Relaxed structures: HfO2

One point defect at a time was put into HfO2: O vacancy; Hf vacancy; Hf interstitial. The perfect cell has 48 atoms. Its lattice was held, and the atoms relaxed.

A neutral O vacancy in HfO2 (P42/nmc), 48-atom cell, relaxed in PBEsol:
{"group": "Fmm2", "cell": {"a": 14.268, "b": 14.268, "c": 10.332}, "sites": [["Hf", "8c", 0, 0.1171, 0.3841], ["Hf", "8c", 0, 0.1266, 0.8708], ["Hf", "8d", 0.1219, 0, 0.1209], ["Hf", "8d", 0.1295, 0, 0.6307], ["Hf", "16e", 0.1242, 0.2498, 0.124], ["Hf", "16e", 0.2462, 0.1248, 0.3742], ["O", "4a", 0, 0, 0.2343], ["O", "4a", 0, 0, 0.7155], ["O", "4a", 0, 0, 0.9744], ["O", "8b", 0.25, 0.25, 0.224], ["O", "8b", 0.25, 0.25, 0.4749], ["O", "8c", 0, 0.2334, 0.7173], ["O", "8c", 0, 0.2499, 0.9702], ["O", "8d", 0.2419, 0, 0.2282], ["O", "8d", 0.2497, 0, 0.9779], ["O", "16e", 0.1205, 0.1318, 0.2751], ["O", "16e", 0.1207, 0.1225, 0.5249], ["O", "16e", 0.1241, 0.1252, 0.0252], ["O", "16e", 0.1291, 0.1191, 0.777]]}

A neutral Hf vacancy in HfO2 (P42/nmc), 48-atom cell, spin-polarized, relaxed in PBEsol:
{"group": "I-42m", "cell": {"a": 10.089, "c": 10.332}, "sites": [["Hf", "2b", 0, 0, 0.5], ["Hf", "4c", 0, 0.5, 0], ["Hf", "8i", 0.2479, 0.2479, 0.9964], ["Hf", "16j", 0.0032, 0.2478, 0.7501], ["O", "8i", 0.1241, 0.1241, 0.6006], ["O", "8i", 0.1255, 0.1255, 0.3511], ["O", "8i", 0.1276, 0.1276, 0.1125], ["O", "8i", 0.1387, 0.1387, 0.8502], ["O", "16j", 0.1178, 0.3744, 0.3979], ["O", "16j", 0.127, 0.3681, 0.1483]]}

A neutral Hf interstitial in HfO2 (P42/nmc), 48-atom cell, relaxed in PBEsol:
{"group": "I-42m", "cell": {"a": 10.089, "c": 10.332}, "sites": [["Hf", "2a", 0, 0, 0], ["Hf", "4d", 0, 0.5, 0.25], ["Hf", "4e", 0, 0, 0.265], ["Hf", "8f", 0, 0.2666, 0], ["Hf", "8g", 0, 0.2496, 0.5], ["Hf", "8i", 0.2499, 0.2499, 0.2499], ["O", "8i", 0.1202, 0.1202, 0.1442], ["O", "8i", 0.1252, 0.1252, 0.6413], ["O", "8i", 0.1282, 0.1282, 0.3962], ["O", "8i", 0.1347, 0.1347, 0.8953], ["O", "16j", 0.1193, 0.3762, 0.3564], ["O", "16j", 0.1262, 0.3688, 0.6094]]}
